Relaxed structures: In4P2AsSb

One point defect at a time was put into In4P2AsSb: P vacancy (site 1 of 2); P vacancy (site 2 of 2). The perfect cell has 32 atoms. Its lattice was held, and the atoms relaxed.

A neutral P vacancy (site 1 of 2) in In4P2AsSb (R3m), 32-atom cell, spin-polarized, relaxed in PBE (VASP):
{"group": "R3m", "cell": {"a": 8.739, "c": 42.998}, "sites": [["As", "3a", 0, 0, 0.1883], ["As", "9b", 0.1668, 0.3336, 0.5232], ["In", "3a", 0, 0, 0.2506], ["In", "3a", 0, 0, 0.5001], ["In", "3a", 0, 0, 0.7553], ["In", "3a", 0, 0, 0.9655], ["In", "9b", 0.001, 0.5005, 0.5012], ["In", "9b", 0.0044, 0.5022, 0.7539], ["In", "9b", 0.0073, 0.5036, 0.2531], ["In", "9b", 0.0156, 0.5078, 0.9978], ["P", "3a", 0, 0, 0.438], ["P", "9b", 0.0003, 0.5001, 0.4406], ["P", "9b", 0.0038, 0.5019, 0.9375], ["Sb", "3a", 0, 0, 0.6887], ["Sb", "9b", 0.0507, 0.5253, 0.6857]]}

A neutral P vacancy (site 2 of 2) in In4P2AsSb (R3m), 32-atom cell, spin-polarized, relaxed in PBE (VASP):
{"group": "R3m", "cell": {"a": 8.739, "c": 42.998}, "sites": [["As", "3a", 0, 0, 0.6867], ["As", "9b", 0.0167, 0.5084, 0.6854], ["In", "3a", 0, 0, 0.2566], ["In", "3a", 0, 0, 0.4931], ["In", "3a", 0, 0, 0.7486], ["In", "3a", 0, 0, 0.9847], ["In", "9b", 0.0046, 0.5023, 0.748], ["In", "9b", 0.0046, 0.5023, 0.4945], ["In", "9b", 0.0072, 0.5036, 0.0013], ["In", "9b", 0.1725, 0.3451, 0.5938], ["P", "3a", 0, 0, 0.4326], ["P", "9b", 0.0008, 0.5004, 0.4347], ["P", "9b", 0.0019, 0.5009, 0.9408], ["Sb", "3a", 0, 0, 0.189], ["Sb", "9b", 0.0013, 0.5007, 0.1912]]}
